Relaxed structures: In2SeS

Biaxial strain was applied to In2SeS in the (001) plane. Positive strain is tensile. Indices refer to the conventional cell of the ordered crystal (Pmn21). The atoms and the rest of the lattice relaxed, so that the only stress is the imposed one.

In2SeS (Pmn21), -1.6% biaxial strain in the (001) plane, relaxed in r2SCAN (VASP):
{"group": "Pmn2_1", "cell": {"a": 3.986, "b": 4.733, "c": 10.901}, "sites": [["In", "2a", 0, 0.6467, 0.88], ["In", "2a", 0, 0.8839, 0.1163], ["S", "2a", 0, 0.7855, 0.6555], ["Se", "2a", 0, 0.72, 0.3482]]}

In2SeS (Pmn21), -1.6% biaxial strain in the (001) plane, relaxed in PBE (VASP):
{"group": "Pmn2_1", "cell": {"a": 4.027, "b": 4.888, "c": 10.935}, "sites": [["In", "2a", 0, 0.6472, 0.8789], ["In", "2a", 0, 0.8824, 0.1169], ["S", "2a", 0, 0.7956, 0.6552], ["Se", "2a", 0, 0.7114, 0.3489]]}

In2SeS (Pmn21), -0.8% biaxial strain in the (001) plane, relaxed in r2SCAN (VASP):
{"group": "Pmn2_1", "cell": {"a": 4.018, "b": 4.771, "c": 10.87}, "sites": [["In", "2a", 0, 0.646, 0.8798], ["In", "2a", 0, 0.8838, 0.1164], ["S", "2a", 0, 0.7916, 0.6559], ["Se", "2a", 0, 0.7146, 0.3479]]}

In2SeS (Pmn21), -0.8% biaxial strain in the (001) plane, relaxed in PBE (VASP):
{"group": "Pmn2_1", "cell": {"a": 4.06, "b": 4.928, "c": 10.91}, "sites": [["In", "2a", 0, 0.6475, 0.8786], ["In", "2a", 0, 0.8813, 0.1172], ["S", "2a", 0, 0.8026, 0.6557], ["Se", "2a", 0, 0.7051, 0.3485]]}

In2SeS (Pmn21), +0.8% biaxial strain in the (001) plane, relaxed in r2SCAN (VASP):
{"group": "Pmn2_1", "cell": {"a": 4.083, "b": 4.848, "c": 10.814}, "sites": [["In", "2a", 0, 0.6459, 0.8791], ["In", "2a", 0, 0.8826, 0.1168], ["S", "2a", 0, 0.8046, 0.6567], ["Se", "2a", 0, 0.7028, 0.3474]]}

In2SeS (Pmn21), +0.8% biaxial strain in the (001) plane, relaxed in PBE (VASP):
{"group": "Pmn2_1", "cell": {"a": 4.125, "b": 5.007, "c": 10.865}, "sites": [["In", "2a", 0, 0.6495, 0.8776], ["In", "2a", 0, 0.878, 0.1178], ["S", "2a", 0, 0.8174, 0.6567], ["Se", "2a", 0, 0.6915, 0.3478]]}

In2SeS (Pmn21), +1.6% biaxial strain in the (001) plane, relaxed in r2SCAN (VASP):
{"group": "Pmn2_1", "cell": {"a": 4.115, "b": 4.886, "c": 10.789}, "sites": [["In", "2a", 0, 0.6465, 0.8787], ["In", "2a", 0, 0.8815, 0.1171], ["S", "2a", 0, 0.8115, 0.6572], ["Se", "2a", 0, 0.6965, 0.347]]}

In2SeS (Pmn21), +1.6% biaxial strain in the (001) plane, relaxed in PBE (VASP):
{"group": "Pmn2_1", "cell": {"a": 4.158, "b": 5.047, "c": 10.843}, "sites": [["In", "2a", 0, 0.6511, 0.877], ["In", "2a", 0, 0.876, 0.1183], ["S", "2a", 0, 0.8251, 0.6573], ["Se", "2a", 0, 0.6844, 0.3474]]}

In2SeS (Pmn21), +1.6% biaxial strain in the (001) plane, other dimensions held, relaxed in r2SCAN (VASP):
{"group": "Pmn2_1", "cell": {"a": 4.115, "b": 4.886, "c": 10.842}, "sites": [["In", "2a", 0, 0.6481, 0.8786], ["In", "2a", 0, 0.8801, 0.1172], ["S", "2a", 0, 0.813, 0.6576], ["Se", "2a", 0, 0.6949, 0.3465]]}

In2SeS (Pmn21), +1.6% biaxial strain in the (001) plane, other dimensions held, relaxed in PBE (VASP):
{"group": "Pmn2_1", "cell": {"a": 4.158, "b": 5.047, "c": 10.888}, "sites": [["In", "2a", 0, 0.6523, 0.877], ["In", "2a", 0, 0.875, 0.1183], ["S", "2a", 0, 0.8263, 0.6577], ["Se", "2a", 0, 0.6831, 0.347]]}
